Relaxed structures: H2NiO2

Biaxial strain was applied to H2NiO2 in the (0001) plane. Positive strain is tensile. The atoms and the rest of the lattice relaxed, so that the only stress is the imposed one.

H2NiO2 (P-3m1), spin-polarized, relaxed in LDA+U (Quantum ESPRESSO):
{"group": "P-3m1", "cell": {"a": 3.088, "c": 4.299}, "sites": [["H", "2d", "1/3", "2/3", 0.5372], ["Ni", "1a", 0, 0, 0], ["O", "2d", "1/3", "2/3", 0.7679]]}

H2NiO2 (P-3m1), spin-polarized, relaxed in vdW-DF-C09 (SIESTA):
{"group": "P-3m1", "cell": {"a": 3.124, "c": 4.257}, "sites": [["H", "2d", "1/3", "2/3", 0.5346], ["Ni", "1a", 0, 0, 0], ["O", "2d", "1/3", "2/3", 0.7676]]}

H2NiO2 (P-3m1), -0.75% biaxial strain in the (0001) plane, spin-polarized, relaxed in rev-vdW-DF2 (VASP):
{"group": "P-3m1", "cell": {"a": 3.119, "c": 4.475}, "sites": [["H", "2d", "1/3", "2/3", 0.556], ["Ni", "1a", 0, 0, 0], ["O", "2d", "1/3", "2/3", 0.775]]}

H2NiO2 (P-3m1), -0.75% biaxial strain in the (0001) plane, spin-polarized, relaxed in LDA+U (Quantum ESPRESSO):
{"group": "P-3m1", "cell": {"a": 3.065, "c": 4.325}, "sites": [["H", "2d", "1/3", "2/3", 0.5379], ["Ni", "1a", 0, 0, 0], ["O", "2d", "1/3", "2/3", 0.7671]]}

H2NiO2 (P-3m1), -0.75% biaxial strain in the (0001) plane, spin-polarized, relaxed in r2SCAN+rVV10 (VASP):
{"group": "P-3m1", "cell": {"a": 3.09, "c": 4.456}, "sites": [["H", "2d", "1/3", "2/3", 0.5545], ["Ni", "1a", 0, 0, 0], ["O", "2d", "1/3", "2/3", 0.7718]]}

H2NiO2 (P-3m1), -0.75% biaxial strain in the (0001) plane, spin-polarized, relaxed in vdW-DF-C09 (SIESTA):
{"group": "P-3m1", "cell": {"a": 3.1, "c": 4.285}, "sites": [["H", "2d", "1/3", "2/3", 0.5353], ["Ni", "1a", 0, 0, 0], ["O", "2d", "1/3", "2/3", 0.7668]]}

H2NiO2 (P-3m1), +0.75% biaxial strain in the (0001) plane, spin-polarized, relaxed in rev-vdW-DF2 (VASP):
{"group": "P-3m1", "cell": {"a": 3.166, "c": 4.417}, "sites": [["H", "2d", "1/3", "2/3", 0.5544], ["Ni", "1a", 0, 0, 0], ["O", "2d", "1/3", "2/3", 0.7763]]}

H2NiO2 (P-3m1), +0.75% biaxial strain in the (0001) plane, spin-polarized, relaxed in LDA+U (Quantum ESPRESSO):
{"group": "P-3m1", "cell": {"a": 3.111, "c": 4.273}, "sites": [["H", "2d", "1/3", "2/3", 0.5366], ["Ni", "1a", 0, 0, 0], ["O", "2d", "1/3", "2/3", 0.7686]]}

H2NiO2 (P-3m1), +0.75% biaxial strain in the (0001) plane, spin-polarized, relaxed in r2SCAN+rVV10 (VASP):
{"group": "P-3m1", "cell": {"a": 3.137, "c": 4.401}, "sites": [["H", "2d", "1/3", "2/3", 0.5529], ["Ni", "1a", 0, 0, 0], ["O", "2d", "1/3", "2/3", 0.773]]}

H2NiO2 (P-3m1), +0.75% biaxial strain in the (0001) plane, spin-polarized, relaxed in vdW-DF-C09 (SIESTA):
{"group": "P-3m1", "cell": {"a": 3.147, "c": 4.23}, "sites": [["H", "2d", "1/3", "2/3", 0.5338], ["Ni", "1a", 0, 0, 0], ["O", "2d", "1/3", "2/3", 0.7684]]}

H2NiO2 (P-3m1), +1.5% biaxial strain in the (0001) plane, spin-polarized, relaxed in rev-vdW-DF2 (VASP):
{"group": "P-3m1", "cell": {"a": 3.19, "c": 4.391}, "sites": [["H", "2d", "1/3", "2/3", 0.5538], ["Ni", "1a", 0, 0, 0], ["O", "2d", "1/3", "2/3", 0.777]]}

H2NiO2 (P-3m1), +1.5% biaxial strain in the (0001) plane, spin-polarized, relaxed in LDA+U (Quantum ESPRESSO):
{"group": "P-3m1", "cell": {"a": 3.134, "c": 4.249}, "sites": [["H", "2d", "1/3", "2/3", 0.5361], ["Ni", "1a", 0, 0, 0], ["O", "2d", "1/3", "2/3", 0.7695]]}

H2NiO2 (P-3m1), +1.5% biaxial strain in the (0001) plane, spin-polarized, relaxed in r2SCAN+rVV10 (VASP):
{"group": "P-3m1", "cell": {"a": 3.16, "c": 4.374}, "sites": [["H", "2d", "1/3", "2/3", 0.5522], ["Ni", "1a", 0, 0, 0], ["O", "2d", "1/3", "2/3", 0.7737]]}

H2NiO2 (P-3m1), +1.5% biaxial strain in the (0001) plane, spin-polarized, relaxed in vdW-DF-C09 (SIESTA):
{"group": "P-3m1", "cell": {"a": 3.17, "c": 4.204}, "sites": [["H", "2d", "1/3", "2/3", 0.5331], ["Ni", "1a", 0, 0, 0], ["O", "2d", "1/3", "2/3", 0.7693]]}

H2NiO2 (P-3m1), +1.5% biaxial strain in the (0001) plane, other dimensions held, spin-polarized, relaxed in rev-vdW-DF2 (VASP):
{"group": "P-3m1", "cell": {"a": 3.19, "c": 4.445}, "sites": [["H", "2d", "1/3", "2/3", 0.5585], ["Ni", "1a", 0, 0, 0], ["O", "2d", "1/3", "2/3", 0.7791]]}

H2NiO2 (P-3m1), +1.5% biaxial strain in the (0001) plane, other dimensions held, spin-polarized, relaxed in LDA+U (Quantum ESPRESSO):
{"group": "P-3m1", "cell": {"a": 3.134, "c": 4.299}, "sites": [["H", "2d", "1/3", "2/3", 0.5407], ["Ni", "1a", 0, 0, 0], ["O", "2d", "1/3", "2/3", 0.7713]]}

H2NiO2 (P-3m1), +1.5% biaxial strain in the (0001) plane, other dimensions held, spin-polarized, relaxed in r2SCAN+rVV10 (VASP):
{"group": "P-3m1", "cell": {"a": 3.16, "c": 4.43}, "sites": [["H", "2d", "1/3", "2/3", 0.557], ["Ni", "1a", 0, 0, 0], ["O", "2d", "1/3", "2/3", 0.7757]]}

H2NiO2 (P-3m1), +1.5% biaxial strain in the (0001) plane, other dimensions held, spin-polarized, relaxed in vdW-DF-C09 (SIESTA):
{"group": "P-3m1", "cell": {"a": 3.17, "c": 4.257}, "sites": [["H", "2d", "1/3", "2/3", 0.5379], ["Ni", "1a", 0, 0, 0], ["O", "2d", "1/3", "2/3", 0.7711]]}
